Relaxed structures: FeSi2

The amount of W in FeSi2 was varied, by putting it in place of one Fe atom (site 1 of 2) in cells of 48 and 24 atoms. In each cell the atoms and the lattice relaxed.

FeSi2 (Cmce), relaxed in r2SCAN+rVV10+SOC:
{"group": "Cmce", "cell": {"a": 9.795, "b": 7.695, "c": 7.743}, "sites": [["Fe", "8d", 0.2166, 0, 0], ["Fe", "8f", 0, 0.1929, 0.1875], ["Si", "16g", 0.1267, 0.0446, 0.7269], ["Si", "16g", 0.1283, 0.2264, 0.4503]]}

W substituting for Fe (site 1 of 2) in FeSi2 (Cmce), 6.25% W, relaxed in HSE06:
{"group": "C2", "cell": {"a": 17.325, "b": 9.794, "c": 7.71, "beta": 115.89}, "sites": [["Fe", "2a", 0, 0.2136, 0], ["Fe", "2b", 0, 0.2825, 0.5], ["Fe", "2b", 0, 0.7141, 0.5], ["Fe", "4c", 0.0932, 0.4973, 0.4009], ["Fe", "4c", 0.0941, 0.9978, 0.9003], ["Fe", "4c", 0.1567, 0.4986, 0.9631], ["Fe", "4c", 0.1598, 0.0034, 0.4711], ["Fe", "4c", 0.2479, 0.2161, 0.747], ["Fe", "4c", 0.2495, 0.2829, 0.2479], ["Si", "4c", 0.0239, 0.6242, 0.793], ["Si", "4c", 0.0247, 0.3699, 0.7975], ["Si", "4c", 0.0253, 0.1278, 0.2996], ["Si", "4c", 0.0287, 0.8765, 0.3195], ["Si", "4c", 0.1129, 0.3723, 0.1545], ["Si", "4c", 0.1135, 0.1268, 0.6596], ["Si", "4c", 0.1157, 0.6266, 0.1615], ["Si", "4c", 0.1163, 0.8727, 0.6646], ["Si", "4c", 0.1355, 0.3722, 0.6787], ["Si", "4c", 0.1363, 0.6259, 0.6801], ["Si", "4c", 0.1367, 0.1266, 0.1803], ["Si", "4c", 0.1458, 0.8769, 0.1987], ["Si", "4c", 0.2225, 0.3715, 0.4915], ["Si", "4c", 0.2246, 0.6289, 0.498], ["Si", "4c", 0.2249, 0.1269, 0.9974], ["Si", "4c", 0.2268, 0.8708, 0.0012], ["W", "2a", 0, 0.8048, 0]]}

W substituting for Fe (site 1 of 2) in FeSi2 (Cmce), 6.25% W, relaxed in PBEsol:
{"group": "C2", "cell": {"a": 17.368, "b": 9.795, "c": 7.764, "beta": 115.94}, "sites": [["Fe", "2a", 0, 0.2139, 0], ["Fe", "2b", 0, 0.2828, 0.5], ["Fe", "2b", 0, 0.7146, 0.5], ["Fe", "4c", 0.0942, 0.9962, 0.9035], ["Fe", "4c", 0.0942, 0.4975, 0.4023], ["Fe", "4c", 0.1558, 0.4985, 0.9622], ["Fe", "4c", 0.1586, 0.0038, 0.4715], ["Fe", "4c", 0.2477, 0.216, 0.7464], ["Fe", "4c", 0.2496, 0.2828, 0.2477], ["Si", "4c", 0.0238, 0.625, 0.7938], ["Si", "4c", 0.0246, 0.3703, 0.7981], ["Si", "4c", 0.0253, 0.1278, 0.3001], ["Si", "4c", 0.029, 0.8758, 0.319], ["Si", "4c", 0.1127, 0.3731, 0.1551], ["Si", "4c", 0.1128, 0.1262, 0.6607], ["Si", "4c", 0.1154, 0.6267, 0.161], ["Si", "4c", 0.1157, 0.8729, 0.665], ["Si", "4c", 0.1357, 0.3727, 0.6796], ["Si", "4c", 0.1364, 0.6254, 0.6812], ["Si", "4c", 0.1371, 0.1264, 0.1818], ["Si", "4c", 0.1456, 0.8771, 0.2008], ["Si", "4c", 0.2226, 0.3717, 0.4915], ["Si", "4c", 0.2244, 0.6289, 0.4984], ["Si", "4c", 0.2252, 0.1267, 0.9983], ["Si", "4c", 0.2269, 0.8702, 0.0026], ["W", "2a", 0, 0.8049, 0]]}

W substituting for Fe (site 1 of 2) in FeSi2 (Cmce), 6.25% W, relaxed in r2SCAN:
{"group": "C2", "cell": {"a": 17.39, "b": 9.834, "c": 7.761, "beta": 115.94}, "sites": [["Fe", "2a", 0, 0.2148, 0], ["Fe", "2b", 0, 0.2821, 0.5], ["Fe", "2b", 0, 0.7153, 0.5], ["Fe", "4c", 0.0945, 0.4974, 0.4019], ["Fe", "4c", 0.0947, 0.9968, 0.9023], ["Fe", "4c", 0.1556, 0.4986, 0.9613], ["Fe", "4c", 0.1582, 0.0037, 0.4697], ["Fe", "4c", 0.2478, 0.2169, 0.7468], ["Fe", "4c", 0.2496, 0.2821, 0.248], ["Si", "4c", 0.0235, 0.6241, 0.7928], ["Si", "4c", 0.0242, 0.3703, 0.7975], ["Si", "4c", 0.0248, 0.1278, 0.2993], ["Si", "4c", 0.0282, 0.8763, 0.3177], ["Si", "4c", 0.113, 0.3727, 0.1552], ["Si", "4c", 0.1132, 0.1265, 0.6602], ["Si", "4c", 0.1157, 0.6264, 0.1616], ["Si", "4c", 0.1158, 0.8729, 0.6641], ["Si", "4c", 0.1356, 0.3725, 0.6792], ["Si", "4c", 0.1363, 0.6258, 0.6805], ["Si", "4c", 0.1368, 0.1265, 0.181], ["Si", "4c", 0.1453, 0.877, 0.1987], ["Si", "4c", 0.2233, 0.3718, 0.4926], ["Si", "4c", 0.225, 0.6287, 0.4988], ["Si", "4c", 0.2256, 0.1268, 0.9985], ["Si", "4c", 0.2272, 0.8708, 0.0022], ["W", "2a", 0, 0.8031, 0]]}

W substituting for Fe (site 1 of 2) in FeSi2 (Cmce), 6.25% W, relaxed in r2SCAN+rVV10+SOC:
{"group": "C2", "cell": {"a": 17.363, "b": 9.813, "c": 7.751, "beta": 115.94}, "sites": [["Fe", "2a", 0, 0.2145, 0], ["Fe", "2b", 0, 0.2823, 0.5], ["Fe", "2b", 0, 0.7151, 0.5], ["Fe", "4c", 0.0944, 0.4975, 0.402], ["Fe", "4c", 0.0945, 0.9968, 0.9025], ["Fe", "4c", 0.1557, 0.4986, 0.9616], ["Fe", "4c", 0.1584, 0.0037, 0.4701], ["Fe", "4c", 0.2478, 0.2166, 0.7467], ["Fe", "4c", 0.2496, 0.2824, 0.2479], ["Si", "4c", 0.0236, 0.6242, 0.7931], ["Si", "4c", 0.0243, 0.3702, 0.7977], ["Si", "4c", 0.025, 0.1278, 0.2996], ["Si", "4c", 0.0284, 0.8762, 0.318], ["Si", "4c", 0.1129, 0.3728, 0.1552], ["Si", "4c", 0.1132, 0.1265, 0.6603], ["Si", "4c", 0.1156, 0.6265, 0.1615], ["Si", "4c", 0.1158, 0.8729, 0.6643], ["Si", "4c", 0.1356, 0.3725, 0.6794], ["Si", "4c", 0.1363, 0.6257, 0.6807], ["Si", "4c", 0.1369, 0.1265, 0.1812], ["Si", "4c", 0.1453, 0.877, 0.1991], ["Si", "4c", 0.2231, 0.3717, 0.4924], ["Si", "4c", 0.2249, 0.6288, 0.4987], ["Si", "4c", 0.2254, 0.1268, 0.9985], ["Si", "4c", 0.2271, 0.8707, 0.0022], ["W", "2a", 0, 0.8035, 0]]}

W substituting for Fe (site 1 of 2) in FeSi2 (Cmce), 12.5% W, relaxed in HSE06:
24
Lattice="4.8987 -3.8864 0.0388 4.8987 3.8864 -0.0388 0 -0.0779 7.8611" pbc="T T T"
W 1.925 0 0
Fe 7.724 0 0
Si 6.132 1.626 0.428
Si 3.687 1.786 0.355
Fe 4.949 -2.405 1.514
Si 3.66 -0.396 1.823
Si 6.149 -0.378 1.821
Si 8.564 -0.361 2.151
Si 1.214 -0.431 2.281
Fe 4.88 1.446 2.485
Si 6.166 -2.138 3.549
Si 3.65 -2.156 3.554
Fe 2.782 -0.039 3.931
Fe 7.035 -0.039 3.931
Si 3.65 2.078 4.307
Si 6.166 2.06 4.312
Fe 4.88 -1.524 5.376
Si 1.214 0.353 5.581
Si 8.564 0.284 5.71
Si 3.66 0.319 6.038
Si 6.149 0.3 6.04
Fe 4.949 2.328 6.347
Si 6.132 -1.703 7.433
Si 3.687 -1.864 7.506

W substituting for Fe (site 1 of 2) in FeSi2 (Cmce), 12.5% W, relaxed in PBEsol:
24
Lattice="4.9001 -3.9097 0.0443 4.9001 3.9097 -0.0443 0 -0.0892 7.8725" pbc="T T T"
W 1.922 0 0
Fe 7.719 0 0
Si 6.136 1.64 0.43
Si 3.679 1.788 0.353
Fe 4.963 -2.442 1.518
Si 3.661 -0.404 1.816
Si 6.147 -0.387 1.816
Si 8.57 -0.374 2.159
Si 1.211 -0.452 2.281
Fe 4.876 1.445 2.474
Si 3.651 -2.179 3.56
Si 6.172 -2.161 3.559
Fe 2.786 -0.045 3.936
Fe 7.039 -0.045 3.936
Si 3.651 2.09 4.312
Si 6.172 2.071 4.313
Fe 4.876 -1.535 5.399
Si 1.211 0.363 5.591
Si 8.57 0.285 5.714
Si 3.661 0.314 6.057
Si 6.147 0.298 6.057
Fe 4.963 2.353 6.355
Si 6.136 -1.729 7.443
Si 3.679 -1.877 7.519

W substituting for Fe (site 1 of 2) in FeSi2 (Cmce), 12.5% W, relaxed in r2SCAN:
24
Lattice="4.9222 -3.9092 0.0407 4.9222 3.9092 -0.0407 0 -0.082 7.8808" pbc="T T T"
W 1.95 0 0
Fe 7.744 0 0
Si 3.703 1.794 0.348
Si 6.16 1.644 0.42
Fe 4.981 -2.43 1.527
Si 3.681 -0.403 1.825
Si 6.177 -0.38 1.821
Si 8.606 -0.367 2.157
Si 1.218 -0.438 2.277
Fe 4.899 1.457 2.471
Si 3.668 -2.174 3.572
Si 6.194 -2.156 3.571
Fe 2.789 -0.041 3.94
Fe 7.076 -0.041 3.94
Si 3.668 2.092 4.308
Si 6.194 2.074 4.31
Fe 4.899 -1.539 5.41
Si 1.218 0.356 5.604
Si 8.606 0.285 5.724
Si 3.681 0.321 6.056
Si 6.177 0.298 6.06
Fe 4.981 2.348 6.353
Si 3.703 -1.876 7.533
Si 6.16 -1.726 7.461

W substituting for Fe (site 1 of 2) in FeSi2 (Cmce), 12.5% W, relaxed in r2SCAN+rVV10+SOC:
24
Lattice="4.9115 -3.9039 0.0411 4.9115 3.9039 -0.0411 0 -0.0827 7.8694" pbc="T T T"
W 1.941 0 0
Fe 7.73 0 0
Si 3.694 1.79 0.349
Si 6.148 1.64 0.422
Fe 4.97 -2.428 1.523
Si 3.672 -0.402 1.82
Si 6.163 -0.381 1.817
Si 8.588 -0.368 2.155
Si 1.215 -0.44 2.275
Fe 4.889 1.452 2.469
Si 3.66 -2.172 3.565
Si 6.182 -2.154 3.563
Fe 2.785 -0.041 3.935
Fe 7.059 -0.041 3.935
Si 3.66 2.089 4.304
Si 6.182 2.071 4.306
Fe 4.889 -1.535 5.4
Si 1.215 0.357 5.594
Si 8.588 0.286 5.714
Si 3.672 0.32 6.049
Si 6.163 0.298 6.052
Fe 4.97 2.346 6.347
Si 6.148 -1.723 7.448
Si 3.694 -1.873 7.52
